Crystal record: AlTaS4 (I41md)

AlTaS4 was derived from VTaO4 (I41md) by replacing V by Al, then replacing O by S.

Method
The geometry is from r2SCAN (VASP, 520 eV cutoff) under symmetry constraints. Values from PBEsol (Quantum ESPRESSO) and the machine-learned potential SevenNet-0 follow a separate relaxation.

Computing times, on virtual CPUs of a shared Intel Xeon server
Method | k-points | One run
r2SCAN (VASP) | 6×6×6 | not given
r2SCAN (GPAW) | 6×6×6 | 9.4 min on 8 CPUs
PBEsol (Quantum ESPRESSO) | 6×6×6 | not given
SevenNet-0 | n/a | under 1 s on 1 CPU
One run is the wall time to compute the 12-atom cell from scratch, at fixed geometry with those k-points, plus any analysis of its bands, orbitals and charges, which differs between methods.

A machine-learned potential finds that this structure, once disturbed, distorts and gains at least 6 meV per atom. The formation energy's elemental references include the S8 molecule.

Structure
data_AlTaS4
_symmetry_space_group_name_H-M 'I41md'
_symmetry_Int_Tables_number 109
_cell_length_a 8.199
_cell_length_b 8.199
_cell_length_c 7.081
_cell_angle_alpha 90
_cell_angle_beta 90
_cell_angle_gamma 90
loop_
_atom_site_label
_atom_site_fract_x
_atom_site_fract_y
_atom_site_fract_z
S1 0.1998 0 0.4988
S2 0 0.3077 0.2475
Al1 0 0 0.7465
Ta1 0 0 0.2609

Ta has 6 S at 2.35 to 2.52 Å; Al has 6 S at 2.38 to 2.46 Å.

Stability
At 0 K, SevenNet-0 finds it unstable, with imaginary vibration at the zone centre (down to 90i cm⁻¹).

Properties
Method | Formation energy (eV/atom) | Volume per atom (Å³)
r2SCAN | −1.008 | 19.83
PBEsol | −0.881 | 19.45
SevenNet-0 | −0.851 | 20.14

It has no band gap in r2SCAN.